Relaxed structures: Y2BiSbO8

Films of Y2BiSbO8 with (010) faces were cut to different thicknesses. Each has the bulk's composition, and bare surfaces. Indices refer to the conventional cell of the ordered crystal (Cmmm). The in-plane lattice was held at the bulk's, and all atoms relaxed.

Y2BiSbO8 (Cmmm), relaxed in r2SCAN+rVV10:
{"group": "Cmmm", "cell": {"a": 6.895, "b": 7.193, "c": 6.643}, "sites": [["Bi", "2b", 0, 0.5, 0], ["O", "4g", 0.206, 0, 0], ["O", "4h", 0.2181, 0, 0.5], ["O", "8n", 0, 0.3178, 0.2628], ["Sb", "2c", 0, 0.5, 0.5], ["Y", "4k", 0, 0, 0.2557]]}

The (010) surface of Y2BiSbO8 (Cmmm), 3.6 Å film, relaxed in HSE06:
12
Lattice="6.6167 0 0 0 6.8899 0 0 0 15.6434" pbc="T T F"
O 1.731 0 6.536
O 4.886 0 6.536
Bi 0 0 7.822
Sb 3.308 0 7.822
O 3.308 2.041 7.822
O 0 2.11 7.822
Y 1.671 3.445 7.822
Y 4.945 3.445 7.822
O 0 4.78 7.822
O 3.308 4.849 7.822
O 1.731 0 9.107
O 4.886 0 9.107

The (010) surface of Y2BiSbO8 (Cmmm), 3.6 Å film, relaxed in PBEsol:
12
Lattice="6.6499 0 0 0 6.9001 0 0 0 15.6434" pbc="T T F"
O 1.746 0 6.51
O 4.904 0 6.51
Bi 0 0 7.822
Sb 3.325 0 7.822
O 0 2.128 7.822
O 3.325 2.059 7.822
Y 1.681 3.45 7.822
Y 4.968 3.45 7.822
O 0 4.772 7.822
O 3.325 4.841 7.822
O 1.746 0 9.134
O 4.904 0 9.134

The (010) surface of Y2BiSbO8 (Cmmm), 3.6 Å film, relaxed in r2SCAN:
12
Lattice="6.652 0 0 0 6.9117 0 0 0 15.6434" pbc="T T F"
O 1.749 0 6.521
O 4.903 0 6.521
Bi 0 0 7.822
Sb 3.326 0 7.822
O 3.326 2.048 7.822
O 0 2.122 7.822
Y 1.682 3.456 7.822
Y 4.97 3.456 7.822
O 0 4.79 7.822
O 3.326 4.864 7.822
O 1.749 0 9.122
O 4.903 0 9.122

The (010) surface of Y2BiSbO8 (Cmmm), 3.6 Å film, relaxed in r2SCAN+rVV10:
12
Lattice="6.6426 0 0 0 6.8952 0 0 0 15.6434" pbc="T T F"
O 1.746 0 6.522
O 4.897 0 6.522
Bi 0 0 7.822
Sb 3.321 0 7.822
O 3.321 2.042 7.822
O 0 2.116 7.822
Y 1.68 3.448 7.822
Y 4.963 3.448 7.822
O 0 4.779 7.822
O 3.321 4.853 7.822
O 1.746 0 9.121
O 4.897 0 9.121

The (010) surface of Y2BiSbO8 (Cmmm), 7.2 Å film, relaxed in HSE06:
24
Lattice="6.6167 0 0 0 6.8899 0 0 0 19.2507" pbc="T T F"
O 1.741 0 6.371
O 4.876 0 6.371
Bi 0 0 7.506
Sb 3.308 0 7.613
O 0 2.048 7.733
O 3.308 1.987 7.71
O 0 4.841 7.733
O 3.308 4.903 7.71
Y 1.684 3.445 8.1
Y 4.932 3.445 8.1
O 1.75 0 8.986
O 4.867 0 8.986
O 1.75 3.445 10.265
O 4.867 3.445 10.265
Y 1.684 0 11.151
Y 4.932 0 11.151
O 0 1.396 11.518
O 3.308 1.458 11.54
O 3.308 5.432 11.54
O 0 5.493 11.518
Sb 3.308 3.445 11.638
Bi 0 3.445 11.745
O 1.741 3.445 12.879
O 4.876 3.445 12.879

The (010) surface of Y2BiSbO8 (Cmmm), 7.2 Å film, relaxed in PBEsol:
24
Lattice="6.6499 0 0 0 6.9001 0 0 0 19.2507" pbc="T T F"
O 1.756 0 6.339
O 4.894 0 6.339
Bi 0 0 7.51
Sb 3.325 0 7.605
O 3.325 2.005 7.711
O 0 2.076 7.728
O 0 4.824 7.728
O 3.325 4.895 7.711
Y 1.694 3.45 8.1
Y 4.956 3.45 8.1
O 1.758 0 8.994
O 4.892 0 8.994
O 1.758 3.45 10.257
O 4.892 3.45 10.257
Y 1.694 0 11.151
Y 4.956 0 11.151
O 0 1.374 11.523
O 3.325 1.445 11.539
O 0 5.526 11.523
O 3.325 5.455 11.539
Sb 3.325 3.45 11.646
Bi 0 3.45 11.741
O 1.756 3.45 12.912
O 4.894 3.45 12.912

The (010) surface of Y2BiSbO8 (Cmmm), 7.2 Å film, relaxed in r2SCAN:
24
Lattice="6.652 0 0 0 6.9117 0 0 0 19.2507" pbc="T T F"
O 1.757 0 6.354
O 4.895 0 6.354
Bi 0 0 7.505
Sb 3.326 0 7.609
O 3.326 1.994 7.707
O 0 2.064 7.732
O 0 4.847 7.732
O 3.326 4.918 7.707
Y 1.696 3.456 8.094
Y 4.956 3.456 8.094
O 1.767 0 8.99
O 4.885 0 8.99
O 1.767 3.456 10.26
O 4.885 3.456 10.26
Y 1.696 0 11.157
Y 4.956 0 11.157
O 0 1.392 11.519
O 3.326 1.462 11.544
O 3.326 5.45 11.544
O 0 5.52 11.519
Sb 3.326 3.456 11.642
Bi 0 3.456 11.745
O 1.757 3.456 12.897
O 4.895 3.456 12.897

The (010) surface of Y2BiSbO8 (Cmmm), 7.2 Å film, relaxed in r2SCAN+rVV10:
24
Lattice="6.6426 0 0 0 6.8952 0 0 0 19.2507" pbc="T T F"
O 1.754 0 6.357
O 4.889 0 6.357
Bi 0 0 7.511
Sb 3.321 0 7.611
O 3.321 1.989 7.713
O 0 2.059 7.741
O 0 4.836 7.741
O 3.321 4.906 7.713
Y 1.693 3.448 8.098
Y 4.949 3.448 8.098
O 1.763 0 8.99
O 4.879 0 8.99
O 1.763 3.448 10.26
O 4.879 3.448 10.26
Y 1.693 0 11.152
Y 4.949 0 11.152
O 0 1.389 11.51
O 3.321 1.458 11.538
O 3.321 5.437 11.538
O 0 5.507 11.51
Sb 3.321 3.448 11.64
Bi 0 3.448 11.74
O 1.754 3.448 12.893
O 4.889 3.448 12.893

The (010) surface of Y2BiSbO8 (Cmmm), 10.8 Å film, relaxed in HSE06:
36
Lattice="6.6167 0 0 0 6.8899 0 0 0 22.858" pbc="T T F"
O 1.731 0 6.506
O 4.885 0 6.506
Bi 0 0 7.675
Sb 3.308 0 7.747
O 3.308 1.99 7.729
O 0 2.063 7.743
O 0 4.826 7.743
O 3.308 4.899 7.729
Y 1.683 3.445 7.942
Y 4.934 3.445 7.942
O 1.745 0 9.119
O 4.872 0 9.119
O 1.734 3.445 10.135
O 4.883 3.445 10.135
Y 1.692 0 11.429
Y 4.924 0 11.429
O 0 1.45 11.429
O 3.308 1.521 11.429
Bi 0 3.445 11.429
Sb 3.308 3.445 11.429
O 0 5.44 11.429
O 3.308 5.368 11.429
O 1.734 3.445 12.723
O 4.883 3.445 12.723
O 1.745 0 13.739
O 4.872 0 13.739
Y 1.683 3.445 14.916
Y 4.934 3.445 14.916
Sb 3.308 0 15.111
O 3.308 1.99 15.129
O 0 2.063 15.115
O 0 4.826 15.115
O 3.308 4.899 15.129
Bi 0 0 15.183
O 1.731 0 16.352
O 4.885 0 16.352

The (010) surface of Y2BiSbO8 (Cmmm), 10.8 Å film, relaxed in PBEsol:
36
Lattice="6.6499 0 0 0 6.9001 0 0 0 22.858" pbc="T T F"
O 1.745 0 6.48
O 4.905 0 6.48
Bi 0 0 7.684
Sb 3.325 0 7.744
O 3.325 2.009 7.729
O 0 2.087 7.739
O 0 4.813 7.739
O 3.325 4.891 7.729
Y 1.692 3.45 7.94
Y 4.958 3.45 7.94
O 1.759 0 9.136
O 4.891 0 9.136
O 1.746 3.45 10.12
O 4.904 3.45 10.12
Y 1.701 0 11.429
Y 4.949 0 11.429
O 0 1.428 11.429
O 3.325 1.51 11.429
Bi 0 3.45 11.429
Sb 3.325 3.45 11.429
O 3.325 5.39 11.429
O 0 5.472 11.429
O 1.746 3.45 12.738
O 4.904 3.45 12.738
O 1.759 0 13.722
O 4.891 0 13.722
Y 1.692 3.45 14.918
Y 4.958 3.45 14.918
Sb 3.325 0 15.114
O 3.325 2.009 15.129
O 0 2.087 15.119
O 0 4.813 15.119
O 3.325 4.891 15.129
Bi 0 0 15.174
O 1.745 0 16.378
O 4.905 0 16.378

The (010) surface of Y2BiSbO8 (Cmmm), 10.8 Å film, relaxed in r2SCAN:
36
Lattice="6.652 0 0 0 6.9117 0 0 0 22.858" pbc="T T F"
O 1.747 0 6.49
O 4.905 0 6.49
Bi 0 0 7.676
Sb 3.326 0 7.743
O 3.326 1.997 7.726
O 0 2.078 7.744
O 0 4.834 7.744
O 3.326 4.914 7.726
Y 1.694 3.456 7.934
Y 4.958 3.456 7.934
O 1.764 0 9.125
O 4.888 0 9.125
O 1.75 3.456 10.126
O 4.901 3.456 10.126
Y 1.704 0 11.429
Y 4.948 0 11.429
O 0 1.444 11.429
O 3.326 1.526 11.429
Bi 0 3.456 11.429
Sb 3.326 3.456 11.429
O 3.326 5.386 11.429
O 0 5.467 11.429
O 1.75 3.456 12.732
O 4.901 3.456 12.732
O 1.764 0 13.733
O 4.888 0 13.733
Y 1.694 3.456 14.924
Y 4.958 3.456 14.924
Sb 3.326 0 15.115
O 3.326 1.997 15.132
O 0 2.078 15.114
O 0 4.834 15.114
O 3.326 4.914 15.132
Bi 0 0 15.182
O 1.747 0 16.368
O 4.905 0 16.368

The (010) surface of Y2BiSbO8 (Cmmm), 10.8 Å film, relaxed in r2SCAN+rVV10:
36
Lattice="6.6426 0 0 0 6.8952 0 0 0 22.858" pbc="T T F"
O 1.743 0 6.504
O 4.9 0 6.504
Bi 0 0 7.694
O 3.321 1.992 7.743
O 3.321 4.903 7.743
Sb 3.321 0 7.756
O 0 2.072 7.766
O 0 4.823 7.766
Y 1.692 3.448 7.943
Y 4.951 3.448 7.943
O 1.761 0 9.135
O 4.882 0 9.135
O 1.747 3.448 10.129
O 4.895 3.448 10.129
Y 1.701 0 11.429
Y 4.941 0 11.429
O 0 1.44 11.429
O 3.321 1.521 11.429
Bi 0 3.448 11.429
Sb 3.321 3.448 11.429
O 3.321 5.374 11.429
O 0 5.455 11.429
O 1.747 3.448 12.729
O 4.895 3.448 12.729
O 1.761 0 13.723
O 4.882 0 13.723
Y 1.692 3.448 14.915
Y 4.951 3.448 14.915
Sb 3.321 0 15.102
O 3.321 1.992 15.116
O 0 2.072 15.092
O 0 4.823 15.092
O 3.321 4.903 15.116
Bi 0 0 15.164
O 1.743 0 16.354
O 4.9 0 16.354
